Computed properties of Ir3Co4 (Imm2)

The starting structure is that of Co (Fm-3m), with 3/7 of the Co replaced by Ir in one ordered arrangement.

Our DFT code relaxed the cell in r2SCAN, with our DFT code's soft PAW datasets, plane waves to 500 eV, Gaussian smearing of 0.1 eV. That geometry also served for the hybrid HSE06 (our DFT code). A copy was also relaxed with PBEsol (our DFT code).

Computing times, on virtual CPUs of a shared AMD EPYC server
Method | k-points | One run
r2SCAN (our DFT code) | 14×14×14 | 4.4 min on 8 CPUs
r2SCAN (VASP) | 14×14×14 | not given
PBEsol (our DFT code) | 14×14×14 | 3.1 min on 4 CPUs
HSE06 (our DFT code) | 11×11×11 | 4.4 min on 16 CPUs
PBEsol+DMFT (w2dynamics) | 14×14×14 | not given
One run is the wall time to compute the 7-atom cell from scratch, at fixed geometry with those k-points, plus any analysis of its bands, orbitals and charges, which differs between methods. DMFT's k-points and times are for primitive cells, which can have fewer atoms, and one run covers its bands and all the iterations of its loop.

r2SCAN tends to overstate a metal's moments. HSE06 tends to make a metal's bands too wide and its moments too large, so a GGA is often nearer to measurement. The density of states is a broadened average over interpolated bands, and can be 20% or more from the value at the Fermi level itself. Bulk Ir3Co4 was computed with parallel spins. At its relaxed geometry under PBEsol, the lower of two antiparallel starts ends about 15 meV per magnetic atom lower, so the moment, gap and stability given are not the ground state's. That test may not hold for r2SCAN, which finds much larger moments.

Method | Formation energy (eV/atom) | Spin moment per atom (μB) | Volume per atom (Å³) | Density of states at E_F (states/eV per atom)
r2SCAN | 0.055 | 1.18 | 12.49 | 1.03
HSE06 | n/a | 1.34 | n/a | 0.50
PBEsol | 0.052 | 0.73 | 12.04 | 1.34

It has no band gap in r2SCAN, and the states at the Fermi level are mainly Co d and Ir d. It has none in HSE06 either. Dynamical mean-field theory (PBEsol+DMFT in w2dynamics; U = 7.3 eV and J = 0.88 eV on Co d) describes the paramagnet at 600 K. Such results depend on U and J. The paramagnet is a Fermi liquid. It has a mass enhancement of 1.9 and unscreened d moments of up to 0.8 μB.

At 0 K, the machine-learned potential SevenNet-0 finds no imaginary vibration in a supercell of 56 atoms. In r2SCAN it is unstable against its elements.

The crystal is orthorhombic (Imm2). Its primitive cell in fractional coordinates:
a, b, c = 2.646, 3.627, 9.379 Å; α, β, γ = 101.15°, 98.11°, 90°
Co 0.0068 0.0068 0.0136
Co 0.5718 0.5718 0.1437
Co 0.1388 0.1388 0.2775
Co 0.2824 0.2824 0.5648
Ir 0.711 0.711 0.422
Ir 0.8567 0.8567 0.7134
Ir 0.4326 0.4326 0.8651